Relaxed structures: Pt2SSe2Te

The amount of Sb in Pt2SSe2Te was varied, by putting it in place of one Te atom (site 2 of 2) in cells of 36 and 24 atoms. In each cell the atoms and the lattice relaxed.

Pt2SSe2Te (Cm), relaxed in r2SCAN+rVV10:
{"group": "Cm", "cell": {"a": 12.343, "b": 3.763, "c": 12.763, "beta": 117.92}, "sites": [["Pt", "2a", 0.2344, 0.5, 0.2605], ["Pt", "2a", 0.2615, 0, 0.7431], ["Pt", "2a", 0.4976, 0, 0.5018], ["Pt", "2a", 0.4986, 0.5, 0.0016], ["S", "2a", 0.1204, 0.5, 0.7158], ["S", "2a", 0.3579, 0, 0.9598], ["Se", "2a", 0.0849, 0, 0.2287], ["Se", "2a", 0.1465, 0.5, 0.0411], ["Se", "2a", 0.3502, 0.5, 0.4869], ["Se", "2a", 0.3777, 0, 0.2807], ["Te", "2a", 0.1496, 0, 0.5095], ["Te", "2a", 0.4208, 0.5, 0.7706]]}

Pt2SSe2Te (Cm), relaxed in HSE06+D3(BJ):
{"group": "Cm", "cell": {"a": 11.637, "b": 3.744, "c": 11.767, "beta": 112.75}, "sites": [["Pt", "2a", 0.2414, 0.5, 0.2544], ["Pt", "2a", 0.2539, 0, 0.7505], ["Pt", "2a", 0.496, 0, 0.5022], ["Pt", "2a", 0.4997, 0.5, 0.0021], ["S", "2a", 0.1087, 0.5, 0.7244], ["S", "2a", 0.3582, 0, 0.9744], ["Se", "2a", 0.0921, 0, 0.234], ["Se", "2a", 0.1484, 0.5, 0.0256], ["Se", "2a", 0.3457, 0.5, 0.4848], ["Se", "2a", 0.3896, 0, 0.273], ["Te", "2a", 0.153, 0, 0.5113], ["Te", "2a", 0.4133, 0.5, 0.7633]]}

Sb substituting for Te (site 2 of 2) in Pt2SSe2Te (Cm), 16.7% Sb, relaxed in r2SCAN+D3(BJ):
36
Lattice="-6.1044 5.638 0.261 6.1044 5.638 -0.261 -6.0666 0 -10.9375" pbc="T T T"
S -7.589 1.882 -10.469
S -7.592 5.638 -10.538
S -7.589 9.394 -10.469
Te 0.435 5.638 -8.625
Te -5.664 3.759 -8.374
Te -5.664 7.518 -8.374
Pt -1.351 3.756 -8.275
Pt -1.351 7.52 -8.275
Pt -7.429 5.638 -8.013
S -2.884 1.853 -7.871
S -2.925 5.638 -7.911
S -2.884 9.423 -7.871
Te -1.266 3.757 -5.645
Te -1.266 7.519 -5.645
Pt -3.041 1.872 -5.468
Pt -3.1 5.638 -5.479
Se 1.382 5.638 -5.511
Pt -3.041 9.404 -5.468
Sb -7.271 5.638 -5.389
Se -4.857 3.808 -5.23
Se -4.857 7.468 -5.23
Se -3.145 1.887 -2.978
Se -3.158 5.638 -2.984
Pt 1.324 5.638 -2.961
Se -3.145 9.389 -2.978
Pt -4.801 3.763 -2.7
Pt -4.801 7.513 -2.7
Se -0.327 3.764 -2.584
Se -0.327 7.513 -2.584
Se -6.451 5.638 -2.343
Se 1.552 1.872 -0.481
Se 1.552 5.638 -0.484
Se 1.552 9.404 -0.481
Pt 6.057 5.638 -0.281
Pt -0.034 3.759 -0.031
Pt -0.034 7.517 -0.031

Sb substituting for Te (site 2 of 2) in Pt2SSe2Te (Cm), 16.7% Sb, relaxed in rVV10:
36
Lattice="-6.1628 5.7716 0.3418 6.1628 5.7716 -0.3418 -5.9839 0 -11.0351" pbc="T T T"
S -7.558 5.772 -10.676
S -7.553 1.926 -10.597
S -7.553 9.617 -10.597
Te 0.507 5.772 -8.744
Pt -1.319 3.843 -8.426
Te -5.653 3.853 -8.414
Te -5.653 7.69 -8.414
Pt -1.319 7.7 -8.426
Pt -7.463 5.772 -8.078
S -2.891 1.896 -7.992
S -2.927 5.772 -8.03
S -2.891 9.648 -7.992
Te -1.207 3.843 -5.741
Te -1.207 7.7 -5.741
Se 1.455 5.772 -5.595
Pt -3.013 1.918 -5.524
Pt -3.056 5.772 -5.528
Pt -3.013 9.625 -5.524
Sb -7.29 5.772 -5.399
Se -4.827 3.898 -5.23
Se -4.827 7.645 -5.23
Se -3.058 1.931 -2.968
Se -3.065 5.772 -2.966
Pt 1.431 5.772 -2.995
Se -3.058 9.612 -2.968
Pt -4.75 3.853 -2.648
Se -0.258 3.851 -2.634
Pt -4.75 7.69 -2.648
Se -0.258 7.692 -2.634
Se -6.438 5.772 -2.295
Se 1.61 5.772 -0.452
Se 1.612 1.919 -0.444
Pt 6.122 5.772 -0.359
Se 1.612 9.624 -0.444
Pt -0.032 3.85 -0.032
Pt -0.032 7.694 -0.032

Sb substituting for Te (site 2 of 2) in Pt2SSe2Te (Cm), 16.7% Sb, relaxed in r2SCAN+rVV10:
36
Lattice="-6.1274 5.6395 0.2392 6.1274 5.6395 -0.2392 -6.1306 0 -10.9869" pbc="T T T"
S -7.657 5.639 -10.579
S -7.654 1.883 -10.51
S -7.654 9.396 -10.51
Te 0.412 5.639 -8.652
Te -5.71 3.759 -8.423
Te -5.71 7.52 -8.423
Pt -1.375 3.757 -8.295
Pt -1.375 7.522 -8.295
Pt -7.475 5.639 -8.055
S -2.909 1.853 -7.895
S -2.951 5.639 -7.935
S -2.909 9.426 -7.895
Te -1.292 3.758 -5.662
Te -1.292 7.521 -5.662
Pt -3.071 1.871 -5.492
Pt -3.132 5.639 -5.503
Se 1.371 5.639 -5.521
Pt -3.071 9.407 -5.492
Sb -7.318 5.639 -5.429
Se -4.893 3.809 -5.263
Se -4.893 7.47 -5.263
Se -3.182 1.887 -3.002
Se -3.195 5.639 -3.009
Pt 1.308 5.639 -2.968
Se -3.182 9.392 -3.002
Pt -4.841 3.764 -2.73
Pt -4.841 7.515 -2.73
Se -0.346 3.765 -2.587
Se -0.346 7.514 -2.587
Se -6.493 5.639 -2.368
Se 1.547 1.872 -0.489
Se 1.548 5.639 -0.492
Se 1.547 9.407 -0.489
Pt 6.078 5.639 -0.259
Pt -0.036 3.76 -0.03
Pt -0.036 7.519 -0.03

Sb substituting for Te (site 2 of 2) in Pt2SSe2Te (Cm), 16.7% Sb, relaxed in HSE06+D3(BJ):
36
Lattice="-5.802 5.6049 0.4833 5.802 5.6049 -0.4833 -5.3454 0 -10.4121" pbc="T T T"
S -6.867 5.605 -10.092
S -6.86 1.869 -10.023
S -6.86 9.341 -10.023
Te 0.697 5.605 -8.336
Pt -1.08 3.733 -8.06
Pt -1.08 7.477 -8.06
Te -5.107 3.745 -7.864
Te -5.107 7.465 -7.864
S -2.626 5.605 -7.658
S -2.603 1.849 -7.622
Pt -6.876 5.605 -7.584
S -2.603 9.361 -7.622
Te -0.967 3.727 -5.466
Te -0.967 7.483 -5.466
Se 1.464 5.605 -5.389
Pt -2.724 1.871 -5.215
Pt -2.738 5.605 -5.219
Pt -2.724 9.339 -5.215
Sb -6.716 5.605 -4.986
Se -4.427 3.79 -4.881
Se -4.427 7.42 -4.881
Pt 1.46 5.605 -2.882
Se -2.725 1.872 -2.73
Se -2.724 5.605 -2.729
Se -2.725 9.338 -2.73
Se -0.164 3.738 -2.541
Se -0.164 7.472 -2.541
Pt -4.35 3.741 -2.391
Pt -4.35 7.469 -2.391
Se -5.975 5.605 -2.069
Pt 5.782 5.605 -0.502
Se 1.591 1.863 -0.39
Se 1.586 5.605 -0.4
Se 1.591 9.346 -0.39
Pt -0.015 3.737 -0.032
Pt -0.015 7.473 -0.032

Sb substituting for Te (site 2 of 2) in Pt2SSe2Te (Cm), 25% Sb, relaxed in r2SCAN+D3(BJ):
24
Lattice="6.0643 -1.8886 -0.3048 0.0132 -7.5156 0.0074 0.1196 1.8887 -11.1637" pbc="T T T"
S 4.651 -1.882 -11.084
S 4.667 -5.639 -11.011
Te 0.498 -5.631 -8.589
Te 0.492 -1.861 -8.593
Pt 4.78 -1.877 -8.551
Pt 4.779 -5.638 -8.547
S 3.226 -3.742 -8.136
S 3.218 -0.022 -8.146
Te 4.874 -5.628 -5.92
Sb 4.921 -1.858 -5.924
Pt 3.067 -3.753 -5.732
Pt 3.071 0.001 -5.73
Se 1.249 -5.669 -5.471
Se 1.37 -1.86 -5.481
Se 3.01 -7.509 -3.229
Se 2.997 -3.761 -3.243
Pt 1.355 -1.88 -2.95
Pt 1.348 -5.641 -2.945
Se 5.774 -5.648 -2.883
Se 5.762 -1.894 -2.924
Se 1.574 -5.641 -0.458
Se 1.557 -1.875 -0.467
Pt 6.035 -5.647 -0.331
Pt 6.021 -1.892 -0.336

Sb substituting for Te (site 2 of 2) in Pt2SSe2Te (Cm), 25% Sb, relaxed in rVV10:
24
Lattice="6.139 -1.9319 -0.3684 0.0122 -7.6912 0.0069 0.2282 1.9322 -11.363" pbc="T T T"
S 4.788 -1.925 -11.379
S 4.801 -5.771 -11.3
Pt 4.86 -5.769 -8.779
Pt 4.859 -1.92 -8.778
Te 0.544 -5.765 -8.735
Te 0.539 -1.904 -8.738
S 3.273 -3.827 -8.339
S 3.263 -0.024 -8.348
Te 4.979 -5.761 -6.099
Sb 5.022 -1.902 -6.099
Pt 3.151 -3.841 -5.87
Pt 3.156 0.001 -5.866
Se 1.324 -5.799 -5.554
Se 1.443 -1.904 -5.568
Se 3.149 -7.684 -3.298
Se 3.136 -3.85 -3.314
Pt 1.447 -5.773 -2.98
Se 5.907 -5.779 -2.993
Pt 1.455 -1.923 -2.984
Se 5.898 -1.937 -3.022
Se 1.632 -5.771 -0.428
Pt 6.111 -5.777 -0.396
Se 1.616 -1.921 -0.438
Pt 6.099 -1.936 -0.401

Sb substituting for Te (site 2 of 2) in Pt2SSe2Te (Cm), 25% Sb, relaxed in r2SCAN+rVV10:
24
Lattice="6.0895 -1.8897 -0.2845 0.0138 -7.5185 0.0077 0.0813 1.8898 -11.1898" pbc="T T T"
S 4.636 -1.883 -11.082
S 4.652 -5.641 -11.009
Te 0.476 -5.633 -8.615
Te 0.47 -1.862 -8.619
Pt 4.782 -5.64 -8.545
Pt 4.783 -1.878 -8.549
S 3.227 -3.744 -8.138
S 3.219 -0.021 -8.148
Te 4.875 -5.63 -5.916
Sb 4.922 -1.858 -5.921
Pt 3.063 -3.754 -5.734
Pt 3.067 0.001 -5.732
Se 1.239 -5.672 -5.48
Se 1.362 -1.861 -5.491
Se 2.999 -7.512 -3.23
Se 2.986 -3.763 -3.244
Pt 1.334 -5.643 -2.952
Pt 1.341 -1.88 -2.957
Se 5.783 -5.651 -2.865
Se 5.771 -1.895 -2.907
Se 1.571 -5.643 -0.465
Se 1.553 -1.876 -0.474
Pt 6.057 -5.65 -0.311
Pt 6.043 -1.893 -0.316

Sb substituting for Te (site 2 of 2) in Pt2SSe2Te (Cm), 25% Sb, relaxed in HSE06+D3(BJ):
24
Lattice="5.79 -1.8746 -0.4897 0.0109 -7.4641 0.0051 0.4678 1.8734 -10.8915" pbc="T T T"
S 4.735 -1.869 -11.064
S 4.746 -5.603 -10.995
Pt 4.719 -1.866 -8.556
Pt 4.723 -5.601 -8.545
Te 0.707 -5.598 -8.338
Te 0.703 -1.85 -8.34
S 3.189 -3.721 -8.104
S 3.184 -0.022 -8.11
Te 4.84 -5.587 -5.952
Sb 4.878 -1.852 -5.956
Pt 3.07 -3.732 -5.697
Pt 3.081 0.004 -5.695
Se 1.353 -5.627 -5.353
Se 1.445 -1.847 -5.364
Se 3.107 -7.459 -3.204
Se 3.095 -3.733 -3.216
Se 5.633 -1.878 -3.057
Se 5.639 -5.608 -3.024
Pt 1.471 -5.602 -2.866
Pt 1.474 -1.866 -2.872
Pt 5.779 -5.608 -0.517
Pt 5.769 -1.878 -0.522
Se 1.605 -5.6 -0.381
Se 1.59 -1.865 -0.39
